Relaxed structures: Sc3Fe8Ga

The amount of Pt in Sc3Fe8Ga was varied, by putting it in place of one Fe atom (site 2 of 4) in cells of 36 and 12 atoms. In each cell the atoms and the lattice relaxed.

Sc3Fe8Ga (R3m), spin-polarized, relaxed in HSE06 (doubtful):
{"group": "R3m", "cell": {"a": 5.068, "c": 24.635}, "sites": [["Fe", "3a", 0, 0, 0.1851], ["Fe", "3a", 0, 0, 0.6851], ["Fe", "9b", 0.1673, 0.3346, 0.7677], ["Fe", "9b", 0.1683, 0.3367, 0.2693], ["Ga", "3a", 0, 0, 0.3717], ["Sc", "3a", 0, 0, 0.4962], ["Sc", "3a", 0, 0, 0.8739], ["Sc", "3a", 0, 0, 0.9992]]}

Sc3Fe8Ga (R3m), spin-polarized, relaxed in HSE12 (doubtful):
{"group": "R3m", "cell": {"a": 5.099, "c": 24.713}, "sites": [["Fe", "3a", 0, 0, 0.1855], ["Fe", "3a", 0, 0, 0.6849], ["Fe", "9b", 0.1667, 0.3335, 0.7674], ["Fe", "9b", 0.1685, 0.337, 0.2693], ["Ga", "3a", 0, 0, 0.3719], ["Sc", "3a", 0, 0, 0.4965], ["Sc", "3a", 0, 0, 0.8743], ["Sc", "3a", 0, 0, 0.9991]]}

Pt substituting for Fe (site 2 of 4) in Sc3Fe8Ga (R3m), 4.17% Pt, spin-polarized, relaxed in PBEsol:
36
Lattice="0.0003 8.3041 -0.0006 7.192 4.1523 -0.0013 -2.3963 -1.3835 -7.9331" pbc="T T T"
Sc 0.001 2.767 -7.927
Sc 4.795 2.769 -7.927
Fe -0.02 0.029 -7.484
Fe 2.413 4.12 -7.484
Fe 4.801 8.308 -7.485
Ga 2.398 1.384 -7.017
Ga 0.002 5.537 -7.003
Ga 4.795 5.537 -7.017
Fe 2.4 5.508 -5.614
Fe 1.176 7.628 -5.614
Fe 3.617 7.624 -5.612
Fe -1.204 -0.69 -5.531
Fe -0.004 1.393 -5.53
Fe -1.194 3.46 -5.533
Fe 1.198 3.454 -5.532
Fe 3.601 3.452 -5.531
Fe 4.797 9.693 -5.535
Sc 2.397 1.393 -4.106
Sc -0.006 5.532 -4.108
Sc 4.802 5.532 -4.106
Fe -0.001 2.77 -3.523
Pt 2.398 6.92 -3.525
Fe 4.796 11.071 -3.524
Sc -0.009 0.006 -3.01
Sc 2.398 4.141 -3.01
Sc 4.806 8.31 -3.015
Fe 1.184 2.09 -1.515
Fe 3.604 2.088 -1.518
Fe -0.001 4.141 -1.517
Fe 4.799 4.133 -1.516
Fe 6.008 6.23 -1.518
Fe 5.983 10.385 -1.518
Fe 1.191 6.224 -1.436
Fe 3.611 6.219 -1.436
Fe 2.397 8.322 -1.436
Sc 4.797 8.305 -0.012

Pt substituting for Fe (site 2 of 4) in Sc3Fe8Ga (R3m), 4.17% Pt, spin-polarized, relaxed in HSE06 (doubtful):
36
Lattice="-0.0012 8.7586 -0.0015 7.5834 4.3783 -0.003 -2.5253 -1.458 -8.2888" pbc="T T T"
Fe -0.004 0.024 -7.831
Fe 2.546 4.363 -7.833
Fe 5.049 8.754 -7.835
Ga 2.532 1.464 -7.34
Ga -0.003 5.838 -7.341
Ga 5.061 5.84 -7.342
Fe -1.265 -0.728 -5.767
Fe -0.001 1.472 -5.768
Fe 1.265 3.647 -5.769
Fe 3.801 3.642 -5.769
Fe -1.259 3.654 -5.77
Fe 2.523 5.817 -5.832
Fe 1.242 8.036 -5.832
Fe 3.801 8.034 -5.837
Fe 5.061 10.22 -5.773
Sc 2.527 1.466 -4.239
Sc -0.003 5.838 -4.231
Sc 5.061 5.835 -4.241
Fe -0.001 2.923 -3.698
Pt 2.527 7.299 -3.694
Fe 5.057 11.675 -3.701
Sc 2.532 4.415 -3.135
Sc 0.032 8.745 -3.135
Sc 5.021 8.739 -3.142
Fe 1.274 2.195 -1.601
Fe 3.777 2.19 -1.598
Fe -0.007 4.391 -1.591
Fe 5.066 4.385 -1.603
Fe 6.313 6.555 -1.599
Fe 6.325 10.936 -1.594
Fe 1.245 6.558 -1.543
Fe 3.816 6.552 -1.544
Fe 2.525 8.788 -1.544
Sc 2.529 4.392 -0.013
Sc 0.011 8.754 -0.013
Sc 5.043 8.751 -0.031

Pt substituting for Fe (site 2 of 4) in Sc3Fe8Ga (R3m), 4.17% Pt, spin-polarized, relaxed in HSE12 (doubtful):
36
Lattice="-0.0002 8.8031 -0.0001 7.6235 4.4014 -0.0003 -2.5409 -1.467 -8.3254" pbc="T T T"
Fe -0.012 0.031 -7.861
Fe 2.562 4.376 -7.861
Fe 5.078 8.801 -7.862
Ga 2.544 1.481 -7.373
Ga -0.013 5.861 -7.37
Ga 5.095 5.864 -7.374
Fe 2.531 5.85 -5.856
Fe 1.249 8.07 -5.856
Fe 3.814 8.071 -5.86
Fe -1.273 -0.725 -5.791
Fe -0.009 1.476 -5.795
Fe -1.268 3.678 -5.793
Fe 1.276 3.662 -5.791
Fe 3.814 3.656 -5.796
Fe 5.092 10.267 -5.793
Sc 2.539 1.471 -4.255
Sc 5.085 5.865 -4.255
Sc 0.001 5.869 -4.241
Fe -0.002 2.942 -3.714
Pt 2.54 7.335 -3.707
Fe 5.088 11.732 -3.715
Sc 2.546 4.444 -3.136
Sc 0.039 8.786 -3.136
Sc 5.04 8.779 -3.143
Fe 1.283 2.207 -1.61
Fe 3.796 2.202 -1.608
Fe -0.009 4.414 -1.598
Fe 5.094 4.409 -1.61
Fe 1.25 6.59 -1.553
Fe 3.841 6.583 -1.556
Fe 6.346 6.588 -1.608
Fe 2.539 8.838 -1.556
Fe 6.359 10.989 -1.598
Sc 2.545 4.417 -0.016
Sc 0.015 8.799 -0.016
Sc 5.067 8.794 -0.033

Pt substituting for Fe (site 2 of 4) in Sc3Fe8Ga (R3m), 12.5% Pt, spin-polarized, relaxed in PBEsol:
12
Lattice="4.7986 0 0 -2.3993 -4.1557 0 0 2.7705 -8.1257" pbc="T T T"
Sc 2.399 -1.385 -8.122
Fe 0 0 -7.661
Ga 2.399 1.385 -7.184
Fe -1.186 -0.685 -5.738
Fe 1.186 -0.685 -5.738
Fe 0 1.369 -5.738
Sc 2.399 1.385 -4.259
Pt 2.399 -1.385 -3.607
Sc 0 0 -3.049
Fe -1.194 -2.081 -1.476
Fe 1.194 -2.081 -1.476
Fe 2.399 0.006 -1.476

Pt substituting for Fe (site 2 of 4) in Sc3Fe8Ga (R3m), 12.5% Pt, spin-polarized, relaxed in HSE06 (doubtful):
12
Lattice="5.0373 0 0 -2.5187 -4.3625 0 0 2.9083 -8.4139" pbc="T T T"
Fe 0 0 -7.938
Ga 2.519 1.454 -7.434
Fe -1.249 -0.721 -5.907
Fe 1.249 -0.721 -5.907
Fe 0 1.442 -5.907
Sc 2.519 1.454 -4.327
Pt 2.519 -1.454 -3.743
Sc 0 0 -3.189
Fe -1.245 -2.19 -1.574
Fe 1.245 -2.19 -1.574
Fe 2.519 0.017 -1.574
Sc 0 0 -0.004

Pt substituting for Fe (site 2 of 4) in Sc3Fe8Ga (R3m), 12.5% Pt, spin-polarized, relaxed in HSE12 (doubtful):
12
Lattice="5.0522 0 0 -2.5261 -4.3754 0 0 2.9169 -8.4791" pbc="T T T"
Fe 0 0 -8.01
Ga 2.526 1.458 -7.487
Fe -1.256 -0.725 -5.966
Fe 1.256 -0.725 -5.966
Fe 0 1.45 -5.966
Sc 2.526 1.458 -4.291
Pt 2.526 -1.458 -3.791
Sc 0 0 -3.179
Fe -1.253 -2.193 -1.595
Fe 1.253 -2.193 -1.595
Fe 2.526 0.011 -1.595
Sc 0 0 -0.016
